Relaxed structures: FePtNi2

In FePtNi2, one Fe atom in 8 was replaced by Mn or Cu. All runs used one cell of 32 atoms, in which the atoms and the lattice relaxed.

Mn substituting for Fe in FePtNi2 (P4/mmm), 1 in 8, spin-polarized, relaxed in r2SCAN:
{"group": "I4/mmm", "cell": {"a": 7.331, "c": 14.648}, "sites": [["Fe", "2b", 0, 0, 0.5], ["Fe", "4c", 0, 0.5, 0], ["Fe", "4d", 0, 0.5, 0.25], ["Fe", "4e", 0, 0, 0.2484], ["Mn", "2a", 0, 0, 0], ["Ni", "16n", 0, 0.2493, 0.3744], ["Ni", "16n", 0, 0.2537, 0.1255], ["Pt", "8f", 0.25, 0.25, 0.25], ["Pt", "8h", 0.2478, 0.2478, 0.5]]}

Mn substituting for Fe in FePtNi2 (P4/mmm), 1 in 8, spin-polarized, relaxed in PBEsol:
{"group": "I4/mmm", "cell": {"a": 7.281, "c": 14.474}, "sites": [["Fe", "2b", 0, 0, 0.5], ["Fe", "4c", 0, 0.5, 0], ["Fe", "4d", 0, 0.5, 0.25], ["Fe", "4e", 0, 0, 0.2487], ["Mn", "2a", 0, 0, 0], ["Ni", "16n", 0, 0.2494, 0.3747], ["Ni", "16n", 0, 0.2527, 0.1254], ["Pt", "8f", 0.25, 0.25, 0.25], ["Pt", "8h", 0.2485, 0.2485, 0.5]]}

Cu substituting for Fe in FePtNi2 (P4/mmm), 1 in 8, spin-polarized, relaxed in r2SCAN:
{"group": "I4/mmm", "cell": {"a": 7.306, "c": 14.658}, "sites": [["Cu", "2a", 0, 0, 0], ["Fe", "2b", 0, 0, 0.5], ["Fe", "4c", 0, 0.5, 0], ["Fe", "4d", 0, 0.5, 0.25], ["Fe", "4e", 0, 0, 0.2491], ["Ni", "16n", 0, 0.2493, 0.3745], ["Ni", "16n", 0, 0.2526, 0.1253], ["Pt", "8f", 0.25, 0.25, 0.25], ["Pt", "8h", 0.2493, 0.2493, 0.5]]}

Cu substituting for Fe in FePtNi2 (P4/mmm), 1 in 8, spin-polarized, relaxed in PBEsol:
{"group": "I4/mmm", "cell": {"a": 7.265, "c": 14.475}, "sites": [["Cu", "2a", 0, 0, 0], ["Fe", "2b", 0, 0, 0.5], ["Fe", "4c", 0, 0.5, 0], ["Fe", "4d", 0, 0.5, 0.25], ["Fe", "4e", 0, 0, 0.2489], ["Ni", "16n", 0, 0.2492, 0.3746], ["Ni", "16n", 0, 0.2535, 0.1256], ["Pt", "8f", 0.25, 0.25, 0.25], ["Pt", "8h", 0.2491, 0.2491, 0.5]]}
